Relaxed structures: MgZn5Se6

One point defect at a time was put into MgZn5Se6: Zn vacancy (site 1 of 3); Zn vacancy (site 2 of 3). The perfect cell has 24 atoms. Its lattice was held, and the atoms relaxed.

A neutral Zn vacancy (site 1 of 3) in MgZn5Se6 (Pmm2), 24-atom cell, spin-polarized, relaxed in r2SCAN (VASP):
23
Lattice="-4.0368 0 -5.7118 4.0368 0 -5.7118 0 -12.1279 0" pbc="T T T"
Zn 0.011 -8.048 -8.552
Zn 0.064 -4.039 -8.561
Mg 0.066 -0.034 -8.607
Se 0.008 -10.031 -7.127
Se 0.011 -6.056 -7.119
Se 0.052 -2.11 -7.09
Zn -2.018 -10.107 -5.697
Zn 2.018 -10.061 -5.705
Zn -2.018 -6.005 -5.692
Zn 2.018 -6.046 -5.677
Zn 2.018 -2.082 -5.67
Se -2.018 -0.072 -4.513
Se 2.018 -12.122 -4.364
Se -2.018 -8.053 -4.287
Se 2.018 -8.061 -4.255
Se -2.018 -4.005 -4.323
Se 2.018 -4.069 -4.209
Mg -0.066 -0.034 -2.896
Zn -0.011 -8.048 -2.84
Zn -0.064 -4.039 -2.849
Se -0.008 -10.031 -1.415
Se -0.011 -6.056 -1.407
Se -0.052 -2.11 -1.379

A neutral Zn vacancy (site 1 of 3) in MgZn5Se6 (Pmm2), 24-atom cell, spin-polarized, relaxed in PBEsol (VASP) (doubtful):
23
Lattice="-4.0184 0 -5.683 4.0184 0 -5.683 0 -12.0851 0" pbc="T T T"
Mg 0.07 -0.065 -8.56
Zn 0.003 -8.017 -8.504
Zn 0.059 -4.004 -8.516
Se -0.004 -9.997 -7.085
Se -0.001 -6.021 -7.081
Se -0.054 -2.118 -7.004
Zn 2.009 -10.031 -5.685
Zn 2.009 -6.013 -5.658
Zn 2.009 -2.077 -5.732
Zn -2.009 -10.092 -5.632
Zn -2.009 -5.954 -5.621
Se -2.009 -0.15 -4.536
Se 2.009 -0.011 -4.379
Se -2.009 -8.023 -4.255
Se -2.009 -3.911 -4.31
Se 2.009 -8.029 -4.242
Se 2.009 -4.037 -4.209
Mg -0.07 -0.065 -2.877
Zn -0.003 -8.017 -2.821
Zn -0.059 -4.004 -2.833
Se 0.004 -9.997 -1.402
Se 0.001 -6.021 -1.398
Se 0.054 -2.118 -1.321

A neutral Zn vacancy (site 2 of 3) in MgZn5Se6 (Pmm2), 24-atom cell, relaxed in r2SCAN (VASP):
23
Lattice="-4.0368 0 -5.7118 4.0368 0 -5.7118 0 -12.1279 0" pbc="T T T"
Zn 0 -7.967 -8.519
Mg 0 -0.092 -8.539
Se 0 -5.93 -7.174
Se 0 -2.269 -7.169
Se 0 -10.022 -7.127
Zn -2.017 -10.048 -5.7
Zn 2.017 -10.048 -5.7
Zn -1.971 -6.004 -5.713
Zn 1.971 -6.004 -5.713
Zn -1.969 -2.137 -5.726
Zn 1.969 -2.137 -5.726
Se -2.021 -0.019 -4.407
Se 2.021 -0.019 -4.407
Se -2.018 -8.037 -4.265
Se 2.018 -8.037 -4.265
Se -2.044 -4.066 -4.228
Se 2.044 -4.066 -4.228
Zn 0 -4.072 -2.906
Mg 0 -0.021 -2.858
Zn 0 -8.021 -2.837
Se 0 -10.02 -1.403
Se 0 -6.04 -1.391
Se 0 -2.122 -1.386

A neutral Zn vacancy (site 2 of 3) in MgZn5Se6 (Pmm2), 24-atom cell, relaxed in PBEsol (VASP):
23
Lattice="-4.0184 0 -5.683 4.0184 0 -5.683 0 -12.0851 0" pbc="T T T"
Zn 0 -7.917 -8.464
Mg 0 -0.12 -8.488
Se 0 -2.346 -7.162
Se 0 -9.976 -7.094
Se 0 -5.861 -7.145
Zn -2.007 -10.005 -5.673
Zn 2.007 -10.005 -5.673
Zn -1.959 -5.969 -5.672
Zn 1.959 -5.969 -5.672
Zn -1.946 -2.146 -5.703
Zn 1.946 -2.146 -5.703
Se -2.012 -0.026 -4.409
Se 2.012 -0.026 -4.409
Se -2.011 -8 -4.241
Se 2.011 -8 -4.241
Se -2.07 -4.045 -4.175
Se 2.07 -4.045 -4.175
Zn 0 -4.06 -2.909
Zn 0 -7.979 -2.823
Mg 0 -0.028 -2.843
Se 0 -9.971 -1.396
Se 0 -6.008 -1.378
Se 0 -2.133 -1.372
